Relaxed structures: Hf5CuPb3

In Hf5CuPb3, one Pb atom in 12 was replaced by In or Sb. All runs used one cell of 36 atoms, in which the atoms and the lattice relaxed.

Hf5CuPb3 (P63/mcm), relaxed in r2SCAN:
{"group": "P6_3/mcm", "cell": {"a": 8.662, "c": 5.854}, "sites": [["Cu", "2b", 0, 0, 0], ["Hf", "4d", "1/3", "2/3", 0], ["Hf", "6g", 0, 0.2554, 0.25], ["Pb", "6g", 0, 0.3886, 0.75]]}

Hf5CuPb3 (P63/mcm), relaxed in PBEsol:
{"group": "P6_3/mcm", "cell": {"a": 8.602, "c": 5.808}, "sites": [["Cu", "2b", 0, 0, 0], ["Hf", "4d", "1/3", "2/3", 0], ["Hf", "6g", 0, 0.2571, 0.75], ["Pb", "6g", 0, 0.3879, 0.25]]}

In substituting for Pb in Hf5CuPb3 (P63/mcm), 1 in 12, relaxed in r2SCAN:
{"group": "Amm2", "cell": {"a": 11.713, "b": 15.003, "c": 8.645}, "sites": [["Cu", "4c", 0.1202, 0, 0.9993], ["Cu", "4c", 0.382, 0, 0.0009], ["Hf", "2a", 0, 0, 0.2587], ["Hf", "2b", 0.5, 0, 0.2622], ["Hf", "4c", 0.2528, 0, 0.7491], ["Hf", "4d", 0, 0.1298, 0.8716], ["Hf", "4e", 0.5, 0.128, 0.8643], ["Hf", "8f", 0.1247, 0.1665, 0.5005], ["Hf", "8f", 0.2488, 0.1255, 0.1262], ["Hf", "8f", 0.3759, 0.1658, 0.5005], ["In", "2b", 0.5, 0, 0.6103], ["Pb", "2a", 0, 0, 0.6146], ["Pb", "4c", 0.2508, 0, 0.3917], ["Pb", "4d", 0, 0.1936, 0.1942], ["Pb", "4e", 0.5, 0.1923, 0.1907], ["Pb", "8f", 0.25, 0.1953, 0.8055]]}

In substituting for Pb in Hf5CuPb3 (P63/mcm), 1 in 12, relaxed in PBEsol:
{"group": "Amm2", "cell": {"a": 11.622, "b": 14.897, "c": 8.586}, "sites": [["Cu", "4c", 0.1203, 0, 0.999], ["Cu", "4c", 0.3813, 0, 0.0012], ["Hf", "2a", 0, 0, 0.2601], ["Hf", "2b", 0.5, 0, 0.2636], ["Hf", "4c", 0.253, 0, 0.7473], ["Hf", "4d", 0, 0.1307, 0.8708], ["Hf", "4e", 0.5, 0.1286, 0.8636], ["Hf", "8f", 0.1247, 0.1666, 0.5005], ["Hf", "8f", 0.2489, 0.1264, 0.1271], ["Hf", "8f", 0.376, 0.1658, 0.5006], ["In", "2b", 0.5, 0, 0.6106], ["Pb", "2a", 0, 0, 0.6153], ["Pb", "4c", 0.2505, 0, 0.391], ["Pb", "4d", 0, 0.1932, 0.1939], ["Pb", "4e", 0.5, 0.1921, 0.1904], ["Pb", "8f", 0.25, 0.195, 0.8058]]}

Sb substituting for Pb in Hf5CuPb3 (P63/mcm), 1 in 12, relaxed in r2SCAN:
{"group": "Amm2", "cell": {"a": 11.685, "b": 14.99, "c": 8.648}, "sites": [["Cu", "4c", 0.1301, 0, 0.9973], ["Cu", "4c", 0.3747, 0, 0.0036], ["Hf", "2a", 0, 0, 0.252], ["Hf", "2b", 0.5, 0, 0.2599], ["Hf", "4c", 0.2579, 0, 0.7404], ["Hf", "4d", 0, 0.1275, 0.8767], ["Hf", "4e", 0.5, 0.1249, 0.8656], ["Hf", "8f", 0.1254, 0.1665, 0.5013], ["Hf", "8f", 0.2491, 0.1289, 0.1291], ["Hf", "8f", 0.3755, 0.1648, 0.5001], ["Pb", "2a", 0, 0, 0.6139], ["Pb", "4c", 0.2482, 0, 0.387], ["Pb", "4d", 0, 0.1952, 0.1971], ["Pb", "4e", 0.5, 0.194, 0.191], ["Pb", "8f", 0.2504, 0.1941, 0.807], ["Sb", "2b", 0.5, 0, 0.6069]]}

Sb substituting for Pb in Hf5CuPb3 (P63/mcm), 1 in 12, relaxed in PBEsol:
{"group": "Amm2", "cell": {"a": 11.597, "b": 14.883, "c": 8.587}, "sites": [["Cu", "4c", 0.1295, 0, 0.9972], ["Cu", "4c", 0.375, 0, 0.0039], ["Hf", "2a", 0, 0, 0.254], ["Hf", "2b", 0.5, 0, 0.2619], ["Hf", "4c", 0.2577, 0, 0.7394], ["Hf", "4d", 0, 0.1285, 0.8754], ["Hf", "4e", 0.5, 0.1258, 0.8647], ["Hf", "8f", 0.1254, 0.1665, 0.5012], ["Hf", "8f", 0.249, 0.1295, 0.1298], ["Hf", "8f", 0.3755, 0.1648, 0.5001], ["Pb", "2a", 0, 0, 0.6143], ["Pb", "4c", 0.2483, 0, 0.3867], ["Pb", "4d", 0, 0.1948, 0.1966], ["Pb", "4e", 0.5, 0.1936, 0.1907], ["Pb", "8f", 0.2504, 0.1939, 0.8072], ["Sb", "2b", 0.5, 0, 0.6076]]}
